Relaxed structures: ZrBr2I2

In ZrBr2I2, one Zr atom in 6 was replaced by Ti, In or Ta. All runs used one cell of 30 atoms, in which the atoms and the lattice relaxed.

ZrBr2I2 (P-1), relaxed in rVV10:
{"group": "P-1", "cell": {"a": 7.02, "b": 7.056, "c": 7.879, "alpha": 89.99, "beta": 89.98, "gamma": 70.04}, "sites": [["Br", "2i", 0.018, 0.2523, 0.3757], ["Br", "2i", 0.4818, 0.7478, 0.3758], ["I", "2i", 0.0038, 0.245, 0.8754], ["I", "2i", 0.4963, 0.7549, 0.8755], ["Zr", "2i", 0.2499, 0, 0.1751]]}

Ti substituting for Zr in ZrBr2I2 (P-1), 1 in 6, relaxed in r2SCAN+D3(BJ):
30
Lattice="-2.3249 7.9073 6.5899 -7.0875 -7.9069 0.0058 4.7624 -7.9063 6.5824" pbc="T T T"
Zr -0.575 1.355 1.662
Br 0.562 -5.069 3.045
Br -6.434 -4.977 3.151
I -2.794 -6.941 3.256
I 0.555 -0.952 3.295
I -2.88 0.972 3.336
Br -2.983 -2.928 3.478
Zr -1.731 -9.251 4.915
Zr -1.758 -1.351 4.967
Br -0.494 -10.825 6.399
Br -7.61 -2.933 6.431
Br -0.511 -2.938 6.425
I -0.609 -6.928 6.547
I 3.048 -8.874 6.625
I -4.042 -8.841 6.585
I -7.69 0.964 6.571
I -0.691 0.961 6.624
Br -4.14 -4.96 6.748
I -4.024 -0.925 6.657
Br 2.971 -4.97 6.755
Br -4.051 2.832 6.829
Zr -2.911 -6.541 8.225
Ti -2.905 1.339 8.235
Br -1.688 -4.966 9.715
I -1.777 -8.867 9.843
I -1.789 -0.919 9.814
I -5.209 -6.939 9.911
Br -5.302 -2.932 10.047
Br 1.783 -2.929 10.051
Zr -4.07 -9.257 11.531

Ti substituting for Zr in ZrBr2I2 (P-1), 1 in 6, relaxed in rVV10:
30
Lattice="-2.334 7.855 6.5848 -7.0275 -7.8539 0.036 4.6945 -7.8538 6.5465" pbc="T T T"
Zr -0.576 1.38 1.659
Br 0.574 -4.98 3.078
Br -6.365 -4.9 3.22
I -2.819 -6.875 3.264
I 0.573 -0.97 3.28
I -2.905 0.988 3.342
Br -2.995 -2.957 3.428
Zr -1.737 -9.228 4.914
Zr -1.764 -1.38 4.961
Br -0.491 -10.801 6.441
I -0.596 -6.859 6.533
Br -7.545 -2.961 6.496
Br -0.503 -2.966 6.457
I -4.072 -8.801 6.592
I 2.958 -8.84 6.598
I -7.618 0.981 6.585
I -0.679 0.977 6.607
Br -4.162 -4.879 6.702
Br 2.891 -4.892 6.678
I -4.054 -0.941 6.656
Br -4.078 2.867 6.787
Zr -2.923 -6.459 8.219
Ti -2.917 1.375 8.228
Br -1.688 -4.885 9.749
I -1.768 -8.829 9.826
I -1.781 -0.935 9.801
I -5.244 -6.87 9.913
Br -5.334 -2.962 10.005
Br 1.696 -2.956 9.971
Zr -4.084 -9.232 11.521

In substituting for Zr in ZrBr2I2 (P-1), 1 in 6, relaxed in r2SCAN+D3(BJ):
30
Lattice="-2.425 7.9784 6.5225 -7.0554 -7.9797 0.126 4.6523 -7.9996 6.4321" pbc="T T T"
Zr -0.596 1.377 1.641
Br 0.674 -4.997 3.224
I 0.497 -0.97 3.24
I -2.883 -7.022 3.347
Br -6.461 -5.028 3.27
I -2.926 0.959 3.292
Br -2.993 -2.956 3.383
Zr -1.771 -9.399 4.88
Zr -1.82 -1.411 4.943
Br -0.587 -2.993 6.403
Br -0.645 -10.947 6.473
I 2.931 -8.97 6.459
I -0.688 -7.031 6.527
Br -7.695 -2.964 6.523
I -0.721 0.961 6.463
Br -4.352 3.025 6.508
I -4.116 -8.954 6.557
Br 2.854 -5.052 6.571
I -4.116 -1.019 6.577
I -7.759 0.957 6.637
Br -4.209 -5.041 6.686
In -3.057 1.578 8.106
Zr -3.026 -6.629 8.178
Br -1.815 -5.068 9.68
I -1.899 -8.977 9.797
I -5.339 -7.037 9.841
Br 1.65 -2.963 9.798
I -1.893 -1.051 9.808
Br -5.439 -3.004 9.948
Zr -4.222 -9.387 11.45

In substituting for Zr in ZrBr2I2 (P-1), 1 in 6, relaxed in rVV10:
30
Lattice="-2.4022 7.9519 6.5326 -7.0093 -7.9535 0.1189 4.6047 -7.9527 6.4156" pbc="T T T"
Zr -0.584 1.417 1.644
I 0.526 -0.963 3.247
I -2.907 -6.978 3.342
Br -6.391 -4.959 3.299
Br 0.722 -4.885 3.284
Br -2.966 -3.003 3.315
I -2.941 0.976 3.305
Zr -1.757 -9.397 4.861
Zr -1.835 -1.452 4.945
Br -0.571 -3.023 6.439
Br -0.639 -10.944 6.503
I -4.134 -8.93 6.546
I 2.867 -8.93 6.466
I -0.66 -6.981 6.502
Br 2.801 -4.96 6.531
I -0.692 0.972 6.455
Br -4.36 3.072 6.456
Br -4.22 -4.98 6.628
Br -7.626 -3.009 6.562
I -4.142 -1.065 6.564
I -7.667 0.969 6.625
In -3.022 1.674 8.133
Zr -3.022 -6.561 8.162
Br -1.8 -4.99 9.691
I -1.867 -8.952 9.766
I -5.352 -6.985 9.836
Br 1.609 -2.979 9.756
I -1.844 -1.065 9.795
Br -5.419 -3.029 9.909
Zr -4.209 -9.376 11.439

Ta substituting for Zr in ZrBr2I2 (P-1), 1 in 6, spin-polarized, relaxed in r2SCAN+D3(BJ):
30
Lattice="-2.3543 7.9026 6.606 -7.112 -7.8989 0.0246 4.7588 -7.8963 6.5699" pbc="T T T"
Zr -0.596 1.349 1.647
Br 0.602 -5.119 3.13
Br -6.487 -4.964 3.149
I -2.84 -6.842 3.33
I 0.558 -0.953 3.286
I -2.897 0.965 3.324
Br -2.968 -2.903 3.518
Zr -1.806 -9.211 4.916
Zr -1.725 -1.317 4.984
Br -0.554 -10.802 6.372
Br -7.66 -2.92 6.476
Br -0.506 -2.895 6.471
I 3.039 -8.879 6.601
I -4.086 -8.835 6.614
I -0.633 -6.927 6.574
I -7.75 0.967 6.609
I -0.69 1.056 6.566
Br 2.948 -4.974 6.719
I -4.043 -0.959 6.682
Br -4.152 -4.951 6.775
Br -4.138 2.779 6.762
Ta -2.943 1.256 8.249
Zr -2.934 -6.538 8.253
Br -1.716 -4.965 9.749
I -1.843 -0.955 9.822
I -1.813 -8.864 9.873
I -5.247 -6.928 9.922
Br -5.382 -2.888 10.038
Br 1.769 -2.927 10.044
Zr -4.12 -9.244 11.552

Ta substituting for Zr in ZrBr2I2 (P-1), 1 in 6, spin-polarized, relaxed in rVV10:
30
Lattice="-2.3601 7.843 6.5947 -7.0485 -7.8394 0.0535 4.6884 -7.8359 6.5283" pbc="T T T"
Zr -0.598 1.37 1.646
Br 0.604 -5.026 3.16
Br -6.413 -4.887 3.218
I -2.872 -6.763 3.337
I 0.575 -0.977 3.269
I -2.923 0.986 3.332
Br -2.975 -2.925 3.46
Zr -1.808 -9.176 4.904
Zr -1.732 -1.34 4.978
Br -0.55 -10.765 6.407
I -0.617 -6.846 6.547
Br -7.593 -2.942 6.54
Br -0.511 -2.919 6.51
I -0.667 1.078 6.54
I -4.111 -8.796 6.613
I 2.944 -8.841 6.571
Br 2.869 -4.892 6.635
I -7.67 0.985 6.616
Br -4.172 -4.872 6.714
I -4.083 -0.972 6.674
Br -4.152 2.812 6.716
Zr -2.942 -6.455 8.237
Ta -2.95 1.273 8.234
I -1.799 -8.822 9.844
Br -1.716 -4.881 9.774
I -1.82 -0.968 9.798
I -5.281 -6.85 9.914
Br 1.684 -2.951 9.956
Br -5.393 -2.915 9.972
Zr -4.131 -9.207 11.531
